Computed properties of Cs3RbBa4As2Sb2 (I4mm)

This crystal was derived from Cs2Sr2AsSb (P4mm) by replacing Sr by Ba, then replacing 25% of the Cs by Rb in an ordered pattern.

VASP relaxed the cell in HSE06, with PBE PAW potentials (As, Rb_sv, Sb_GW, Cs_sv, Ba_sv_GW), a 520 eV cutoff, Gaussian smearing of 0.02 eV, 25% exact exchange screened at 0.2 1/Å, and energies, forces and stresses corrected to twice the k-points along each axis by r2SCAN's change. That geometry also served for G0W0@HSE06 (VASP).

Computing times, on virtual CPUs of a shared Intel Xeon server
Method | k-points | One run
HSE06 (VASP) | 2×2×2 | 3.9 min on 12 CPUs
r2SCAN (VASP) | 3×3×3 | 6 min on 4 CPUs
RS-DDH (VASP) | 2×2×2 | 2.2 min on 12 CPUs
G0W0@HSE06 (VASP) | 1×1×1 | 12 min on 8 CPUs
evGW0@r2SCAN (VASP) | 2×2×2 | 27 min on 16 CPUs
One run is the wall time to compute the 12-atom cell from scratch, at fixed geometry with those k-points, plus any analysis of its bands, orbitals and charges, which differs between methods. One run of RS-DDH (VASP) leaves out the run for its permittivity. Semilocal runs correct the energies, forces and stresses of HSE06 (VASP) for a coarse k-mesh, and a single run's time leaves them out.

The G0W0@HSE06 gap is rough, as its basis and k-mesh aren't fully converged. Spin-orbit coupling is left out of the properties listed below, though the crystal holds Sb. The HSE06 k-mesh is coarse, which can put its gap about 0.05 eV off.

The crystal is tetragonal (I4mm). Its primitive cell in POSCAR format:
Cs3RbBa4As2Sb2
1.0
-5.868 5.868 0
-5.868 -5.868 0
5.868 0 8.5968
As Ba Sb Rb Cs
2 4 2 1 3
Direct
0.408 0.908 0.8159
0.908 0.408 0.8159
0.0705 0.0705 0.6404
0.5699 0.5699 0.6404
0.5699 0.0705 0.6404
0.0705 0.5699 0.6404
0.2109 0.2109 0.4217
0.7144 0.7144 0.4287
0.0042 0.0042 0.0084
0.5021 0.5021 0.0041
0.1212 0.6212 0.2424
0.6212 0.1212 0.2424

At 0 K, the machine-learned potential PET-OMat-S finds a vibration that is very soft or unstable.

Band gap (eV): HSE06 gives 1.33, G0W0@HSE06 gives 1.51
Formation energy (eV/atom): HSE06 gives −0.866
Volume per atom (Å³): HSE06 gives 49.34

In HSE06 the valence edge is mainly As p. The self-consistent evGW0@r2SCAN in the program VASP gives a band gap of 1.56 eV. Local-orbital LDA in the program SIESTA disagrees on the band gap, giving 0.54 eV. LDA in the program GPAW disagrees on the band gap, giving 0.57 eV.